Monoclinic Zn2BN2Cl from first principles

Zn2BN2Cl was modelled from Mg2BN2Br (C2/c) by replacing Br by Cl, then replacing Mg by Zn.

Method
r2SCAN: meta-GGA DFT (our DFT code), gave the structure
HSE06: hybrid DFT (VASP), relaxed for itself
PBEsol: plane-wave DFT (our DFT code), relaxed for itself
PET-MAD-S 1.6: machine-learned potential, relaxed for itself

Computing times, on virtual CPUs of a shared AMD EPYC server
Method | k-points | One run
r2SCAN (our DFT code) | 5×5×4 | 56 s on 1 CPU
PBEsol (our DFT code) | 5×5×4 | 25 s on 1 CPU
r2SCAN (our DFT code, second run) | 5×5×4 | 26 s on 1 CPU
HSE06 (VASP) | 3×3×3 | not given
PBEsol0 (our DFT code) | 3×3×3 | 47 s on 1 CPU
PET-MAD-S 1.6 | n/a | under 1 s on 1 CPU
One run is the wall time to compute the 12-atom cell from scratch, at fixed geometry with those k-points, plus any analysis of its bands, orbitals and charges, which differs between methods. Semilocal runs correct the energies, forces and stresses of HSE06 (VASP) and PBEsol0 (our DFT code) for a coarse k-mesh, and a single run's time leaves them out.

The HSE06 k-mesh is coarse, which can put its gap about 0.05 eV off.

Properties
Property | Method and value
Band gap (eV) | r2SCAN gives 2.88, HSE06 gives 3.79, PBEsol gives 2.43
Formation energy (eV/atom) | r2SCAN gives −0.729, HSE06 gives −0.661, PBEsol gives −0.596, PET-MAD-S 1.6 gives −0.771
Volume per atom (Å³) | r2SCAN gives 13.96, HSE06 gives 14.23, PBEsol gives 13.76, PET-MAD-S 1.6 gives 13.92
Mean static permittivity | r2SCAN gives 8.9, PBEsol gives 9.4
Bulk modulus (GPa) | PBEsol gives 91, PET-MAD-S 1.6 gives 94
Harmonic-mean electron mass (m_e) | r2SCAN gives 0.381, PBEsol gives 0.371

In r2SCAN the gap is indirect; the valence edge is mainly N p; the conduction edge is mainly Zn s and N s.

Stability
At 0 K, r2SCAN finds no imaginary vibration at the zone centre.

Structure
data_Zn2BN2Cl
_symmetry_space_group_name_H-M 'C2/c'
_symmetry_Int_Tables_number 15
_cell_length_a 8.978
_cell_length_b 6.246
_cell_length_c 6.382
_cell_angle_alpha 90
_cell_angle_beta 110.58
_cell_angle_gamma 90
loop_
_atom_site_label
_atom_site_fract_x
_atom_site_fract_y
_atom_site_fract_z
B1 0 0.104 0.25
N1 0.159 0.1103 0.3146
Zn1 0.2595 0.0818 0.6578
Cl1 0 0.6232 0.25

Zn has 1 Cl at 2.40 and 3 N at 1.97 to 2.06 Å.